Crystal record: RuPt2Al4 (C2/m)

RuPt2Al4 was built from IrPt2Ge4 (C2/m) by replacing Ge by Al, then replacing Ir by Ru.

Structure relaxed by PBEsol in the program VASP. Also run on that structure: r2SCAN (VASP) and MS0 (VASP). Relaxed separately: the machine-learned potential SevenNet-0.

Computing times, on virtual CPUs of a shared Intel Xeon server
Method | k-points | One run
PBEsol (VASP) | 12×7×12 | 3.4 min on 8 CPUs
r2SCAN (VASP) | 12×7×12 | 8.3 min on 12 CPUs
MS0 (VASP) | 12×7×12 | 7.2 min on 8 CPUs
SevenNet-0 | n/a | under 1 s on 1 CPU
One run is the wall time to compute the 7-atom cell from scratch, at fixed geometry with those k-points, plus any analysis of its bands, orbitals and charges, which differs between methods.

MS0 is the first meta-GGA “made simple”. The density of states is a broadened average over interpolated bands, and can be 20% or more from the value at the Fermi level itself. The spins were started parallel, and another order may lie lower.

The crystal is monoclinic, C2/m (No. 12), with a = 13.267 Å, b = 2.895 Å, c = 6.316 Å, β = 117.9°. Its sites are Al 4i (0.0906, 0, 0.737), 4i (0.6258, 0, 0.353); Ru 2a (0, 0, 0); Pt 4i (0.2428, 0, 0.202).

Method | Formation energy (eV/atom) | Spin moment per atom (μB) | Volume per atom (Å³) | Density of states at E_F (states/eV per atom)
PBEsol | −0.567 | 0.04 | 15.31 | 0.44
SevenNet-0 | −0.706 | n/a | 15.83 | n/a
r2SCAN | n/a | 0.05 | n/a | 0.34
MS0 | n/a | 0.05 | n/a | 0.35

It has no band gap in PBEsol, and the states at the Fermi level are mainly Ru d and Pt d.

At 0 K, SevenNet-0 finds a vibration that is very soft or unstable.